Relaxed structures: GeSi4C5

In GeSi4C5, every Si atom was replaced by Sn or Pb. Each began in the structure of GeSi4C5, and the atoms and the lattice relaxed within its symmetry.

GeSi4C5 (R3m), unstable to distortion according to a learned potential, relaxed in rev-vdW-DF2 (VASP):
{"group": "R3m", "cell": {"a": 2.714, "c": 50.952}, "sites": [["C", "3a", 0, 0, 0.053], ["C", "3a", 0, 0, 0.0831], ["C", "3a", 0, 0, 0.3237], ["C", "3a", 0, 0, 0.4264], ["C", "3a", 0, 0, 0.6665], ["Ge", "3a", 0, 0, 0.8975], ["Si", "3a", 0, 0, 0.2845], ["Si", "3a", 0, 0, 0.465], ["Si", "3a", 0, 0, 0.7039], ["Si", "3a", 0, 0, 0.8464]]}
